Relaxed structures: Zn2SSe

In Zn2SSe, one Zn atom in 16 (next to 4 S) was replaced by Ag, Cd or In. All runs used one cell of 32 atoms, in which the atoms and the lattice relaxed.

Zn2SSe (P-4m2), relaxed in PBEsol (VASP):
{"group": "P-4m2", "cell": {"a": 3.891, "c": 10.976}, "sites": [["S", "2g", 0, 0.5, 0.1182], ["Se", "2g", 0, 0.5, 0.6317], ["Zn", "1b", 0.5, 0.5, 0], ["Zn", "1c", 0.5, 0.5, 0.5], ["Zn", "2e", 0, 0, 0.2362]]}

Ag substituting for Zn (next to 4 S) in Zn2SSe (P-4m2), 1 in 16, relaxed in PBEsol (VASP):
{"group": "I-4m2", "cell": {"a": 7.771, "c": 22.186}, "sites": [["Ag", "2a", 0, 0, 0], ["S", "8i", 0, 0.2498, 0.4409], ["S", "8i", 0, 0.2611, 0.937], ["Se", "8i", 0, 0.2463, 0.6864], ["Se", "8i", 0, 0.2524, 0.1832], ["Zn", "2b", 0, 0, 0.5], ["Zn", "2c", 0, 0.5, 0.25], ["Zn", "2d", 0, 0.5, 0.75], ["Zn", "4e", 0, 0, 0.247], ["Zn", "4f", 0, 0.5, 0.5008], ["Zn", "16j", 0.2464, 0.2493, 0.6184]]}

Cd substituting for Zn (next to 4 S) in Zn2SSe (P-4m2), 1 in 16, relaxed in PBEsol (VASP):
{"group": "I-4m2", "cell": {"a": 7.825, "c": 22.06}, "sites": [["Cd", "2a", 0, 0, 0], ["S", "8i", 0, 0.2496, 0.441], ["S", "8i", 0, 0.2642, 0.9362], ["Se", "8i", 0, 0.2465, 0.6864], ["Se", "8i", 0, 0.2523, 0.1833], ["Zn", "2b", 0, 0, 0.5], ["Zn", "2c", 0, 0.5, 0.25], ["Zn", "2d", 0, 0.5, 0.75], ["Zn", "4e", 0, 0, 0.2471], ["Zn", "4f", 0, 0.5, 0.0001], ["Zn", "16j", 0.2463, 0.2463, 0.3804]]}

In substituting for Zn (next to 4 S) in Zn2SSe (P-4m2), 1 in 16, relaxed in PBEsol (VASP):
{"group": "I-4m2", "cell": {"a": 7.858, "c": 22.139}, "sites": [["In", "2a", 0, 0, 0], ["S", "8i", 0, 0.2488, 0.4409], ["S", "8i", 0, 0.2725, 0.9341], ["Se", "8i", 0, 0.2446, 0.6878], ["Se", "8i", 0, 0.2536, 0.1827], ["Zn", "2b", 0, 0, 0.5], ["Zn", "2c", 0, 0.5, 0.25], ["Zn", "2d", 0, 0.5, 0.75], ["Zn", "4e", 0, 0, 0.2455], ["Zn", "4f", 0, 0.5, 0.0011], ["Zn", "16j", 0.2441, 0.2443, 0.3795]]}
